Relaxed structures: ZnSiP2

In ZnSiP2, one Zn atom in 8 was replaced by Co or Ni. All runs used one cell of 32 atoms, in which the atoms and the lattice relaxed.

ZnSiP2 (I-42d), relaxed in BEEF-vdW (VASP):
{"group": "I-42d", "cell": {"a": 5.438, "c": 10.521}, "sites": [["P", "8d", 0.2298, 0.75, 0.625], ["Si", "4b", 0, 0, 0.5], ["Zn", "4a", 0, 0, 0]]}

Co substituting for Zn in ZnSiP2 (I-42d), 1 in 8, spin-polarized, relaxed in r2SCAN (VASP):
{"group": "I-4", "cell": {"a": 7.582, "c": 20.874}, "sites": [["Co", "2d", 0, 0.5, 0.75], ["P", "8g", 0.0079, 0.7428, 0.4367], ["P", "8g", 0.0085, 0.7409, 0.9379], ["P", "8g", 0.0088, 0.2413, 0.1873], ["P", "8g", 0.0093, 0.2474, 0.6895], ["Si", "4e", 0, 0, 0.2497], ["Si", "4f", 0, 0.5, 0.0009], ["Si", "8g", 0.2487, 0.251, 0.6252], ["Zn", "2a", 0, 0, 0], ["Zn", "2b", 0, 0, 0.5], ["Zn", "2c", 0, 0.5, 0.25], ["Zn", "8g", 0.2481, 0.2514, 0.8742]]}

Co substituting for Zn in ZnSiP2 (I-42d), 1 in 8, spin-polarized, relaxed in PBEsol (VASP):
{"group": "I-4", "cell": {"a": 7.545, "c": 20.831}, "sites": [["Co", "2d", 0, 0.5, 0.75], ["P", "8g", 0.0068, 0.7451, 0.4361], ["P", "8g", 0.0069, 0.7417, 0.9382], ["P", "8g", 0.0076, 0.2424, 0.1872], ["P", "8g", 0.0079, 0.2537, 0.691], ["Si", "4e", 0, 0, 0.2498], ["Si", "4f", 0, 0.5, 0.0016], ["Si", "8g", 0.2475, 0.2522, 0.6256], ["Zn", "2a", 0, 0, 0], ["Zn", "2b", 0, 0, 0.5], ["Zn", "2c", 0, 0.5, 0.25], ["Zn", "8g", 0.2473, 0.7473, 0.6261]]}

Co substituting for Zn in ZnSiP2 (I-42d), 1 in 8, spin-polarized, relaxed in BEEF-vdW (VASP):
{"group": "I-4", "cell": {"a": 7.662, "c": 21.021}, "sites": [["Co", "2d", 0, 0.5, 0.75], ["P", "8g", 0.0096, 0.7419, 0.4365], ["P", "8g", 0.0096, 0.7394, 0.938], ["P", "8g", 0.0099, 0.2399, 0.1872], ["P", "8g", 0.0106, 0.2481, 0.6902], ["Si", "4e", 0, 0, 0.2496], ["Si", "4f", 0, 0.5, 0.0011], ["Si", "8g", 0.2483, 0.2516, 0.6254], ["Zn", "2a", 0, 0, 0], ["Zn", "2b", 0, 0, 0.5], ["Zn", "2c", 0, 0.5, 0.25], ["Zn", "8g", 0.2476, 0.748, 0.6259]]}

Ni substituting for Zn in ZnSiP2 (I-42d), 1 in 8, spin-polarized, relaxed in r2SCAN (VASP):
{"group": "I-4", "cell": {"a": 7.582, "c": 20.776}, "sites": [["Ni", "2d", 0, 0.5, 0.75], ["P", "8g", 0.0081, 0.2504, 0.6915], ["P", "8g", 0.0082, 0.7439, 0.4362], ["P", "8g", 0.0086, 0.7404, 0.9379], ["P", "8g", 0.0086, 0.2414, 0.1872], ["Si", "4e", 0, 0, 0.2496], ["Si", "4f", 0, 0.5, 0.0014], ["Si", "8g", 0.247, 0.2517, 0.6261], ["Zn", "2a", 0, 0, 0], ["Zn", "2b", 0, 0, 0.5], ["Zn", "2c", 0, 0.5, 0.25], ["Zn", "8g", 0.2474, 0.7477, 0.6262]]}

Ni substituting for Zn in ZnSiP2 (I-42d), 1 in 8, spin-polarized, relaxed in PBEsol (VASP):
{"group": "I-4", "cell": {"a": 7.547, "c": 20.768}, "sites": [["Ni", "2d", 0, 0.5, 0.75], ["P", "8g", 0.0059, 0.2543, 0.6925], ["P", "8g", 0.0073, 0.2428, 0.1872], ["P", "8g", 0.0073, 0.7456, 0.4359], ["P", "8g", 0.0074, 0.7414, 0.9379], ["Si", "4e", 0, 0, 0.2496], ["Si", "4f", 0, 0.5, 0.0017], ["Si", "8g", 0.2458, 0.2523, 0.6266], ["Zn", "2a", 0, 0, 0], ["Zn", "2b", 0, 0, 0.5], ["Zn", "2c", 0, 0.5, 0.25], ["Zn", "8g", 0.2466, 0.7477, 0.6262]]}

Ni substituting for Zn in ZnSiP2 (I-42d), 1 in 8, spin-polarized, relaxed in BEEF-vdW (VASP):
{"group": "I-4", "cell": {"a": 7.66, "c": 20.952}, "sites": [["Ni", "2d", 0, 0.5, 0.75], ["P", "8g", 0.0091, 0.2499, 0.6921], ["P", "8g", 0.0098, 0.7427, 0.4361], ["P", "8g", 0.0099, 0.739, 0.9378], ["P", "8g", 0.0099, 0.2403, 0.1871], ["Si", "4e", 0, 0, 0.2493], ["Si", "4f", 0, 0.5, 0.0014], ["Si", "8g", 0.2466, 0.2519, 0.6263], ["Zn", "2a", 0, 0, 0], ["Zn", "2b", 0, 0, 0.5], ["Zn", "2c", 0, 0.5, 0.25], ["Zn", "8g", 0.2467, 0.7479, 0.6262]]}
